Relaxed structures: Sr3Ti2O7

In Sr3Ti2O7, every Ti atom was replaced by Zr, Sn or Hf. Each began in the structure of Sr3Ti2O7, and the atoms and the lattice relaxed within its symmetry.

Sr3Zr2O7 (I4/mmm), unstable to distortion according to a learned potential, relaxed in PBEsol (VASP):
{"group": "I4/mmm", "cell": {"a": 4.125, "c": 20.852}, "sites": [["O", "2a", 0, 0, 0], ["O", "4e", 0, 0, 0.1997], ["O", "8g", 0, 0.5, 0.0983], ["Sr", "2b", 0, 0, 0.5], ["Sr", "4e", 0, 0, 0.314], ["Zr", "4e", 0, 0, 0.1002]]}

Sr3Sn2O7 (I4/mmm), unstable to distortion according to a learned potential, relaxed in PBEsol (VASP):
{"group": "I4/mmm", "cell": {"a": 4.069, "c": 20.604}, "sites": [["O", "2a", 0, 0, 0], ["O", "4e", 0, 0, 0.1988], ["O", "8g", 0, 0.5, 0.0971], ["Sn", "4e", 0, 0, 0.0994], ["Sr", "2b", 0, 0, 0.5], ["Sr", "4e", 0, 0, 0.3145]]}

Sr3Zr2O7 (I4/mmm), held on the lattice of Sr3Ti2O7, relaxed in PBEsol (VASP):
{"group": "I4/mmm", "cell": {"a": 3.89, "c": 20.254}, "sites": [["O", "2a", 0, 0, 0], ["O", "4e", 0, 0, 0.2019], ["O", "8g", 0, 0.5, 0.096], ["Sr", "2b", 0, 0, 0.5], ["Sr", "4e", 0, 0, 0.314], ["Zr", "4e", 0, 0, 0.1008]]}
